Relaxed structures: YAl2

One point defect at a time was put into YAl2: Al vacancy; Y-on-Al antisite; Y vacancy. The perfect cell has 24 atoms. Its lattice was held, and the atoms relaxed.

A neutral Al vacancy in YAl2 (Fd-3m), 24-atom cell, relaxed in r2SCAN (VASP):
{"group": "R-3m", "cell": {"a": 11.101, "c": 13.595}, "sites": [["Al", "9e", 0, 0.5, 0], ["Al", "18g", 0, 0.2481, 0.5], ["Al", "18h", 0.0824, 0.1648, 0.1659], ["Y", "6c", 0, 0, 0.376], ["Y", "18h", 0.0031, 0.5015, 0.3763]]}

A neutral Y-on-Al antisite in YAl2 (Fd-3m), 24-atom cell, relaxed in r2SCAN (VASP):
{"group": "R-3m", "cell": {"a": 11.101, "c": 13.595}, "sites": [["Al", "9e", 0, 0.5, 0], ["Al", "18g", 0, 0.2456, 0.5], ["Al", "18h", 0.0856, 0.1712, 0.1737], ["Y", "3a", 0, 0, 0], ["Y", "6c", 0, 0, 0.3758], ["Y", "18h", 0.0072, 0.5036, 0.375]]}

A neutral Y-on-Al antisite in YAl2 (Fd-3m), 24-atom cell, relaxed in PBEsol (ABINIT):
{"group": "R-3m", "cell": {"a": 11.046, "c": 13.529}, "sites": [["Al", "9e", 0, 0.5, 0], ["Al", "18g", 0, 0.246, 0.5], ["Al", "18h", 0.0852, 0.1704, 0.1737], ["Y", "3a", 0, 0, 0], ["Y", "6c", 0, 0, 0.376], ["Y", "18h", 0.0067, 0.5034, 0.3749]]}

A neutral Y vacancy in YAl2 (Fd-3m), 24-atom cell, relaxed in r2SCAN (VASP):
{"group": "P-43m", "cell": {"a": 7.849}, "sites": [["Al", "4e", 0.377, 0.377, 0.377], ["Al", "12i", 0.1296, 0.1296, 0.3833], ["Y", "3c", 0, 0.5, 0.5], ["Y", "4e", 0.2336, 0.2336, 0.7664]]}
